Computed properties of Ag2Pd3Sn (C2/m)

This crystal was modelled from Ag2In3Sn (C2/m; itself made from In by substitution) by replacing In by Pd.

How was it computed?
The geometry is from r2SCAN (VASP, 450 eV cutoff) under symmetry constraints. Values from PBEsol (VASP) follow a separate relaxation.

Computing times, on virtual CPUs of a shared Intel Xeon server
Method | k-points | One run
r2SCAN (VASP) | 9×9×6 | 3.9 min on 2 CPUs
PBEsol (VASP) | 9×9×6 | 2.4 min on 1 CPU
One run is the wall time to compute the 6-atom cell from scratch, at fixed geometry with those k-points, plus any analysis of its bands, orbitals and charges, which differs between methods.

The density of states is a broadened average over interpolated bands, and can be 20% or more from the value at the Fermi level itself.

Where are the atoms?
The crystal is monoclinic, C2/m (No. 12), with a = 8.495 Å, b = 4.226 Å, c = 5.627 Å, β = 101.3°. Its sites are Ag 4i (0.330, 0, 0.652); Pd 2c (0, 0, 1/2), 4i (0.337, 0, 0.155); Sn 2a (0, 0, 0).

What does the calculation predict?
Property | Method and value
Formation energy (eV/atom) | r2SCAN gives −0.306, PBEsol gives −0.326
Volume per atom (Å³) | r2SCAN gives 16.51, PBEsol gives 16.01
Density of states at E_F (states/eV per atom) | r2SCAN gives 0.31, PBEsol gives 0.31

It has no band gap in r2SCAN. The machine-learned potential PET-OMAD-S has no result, as it relaxes the parent to another structure.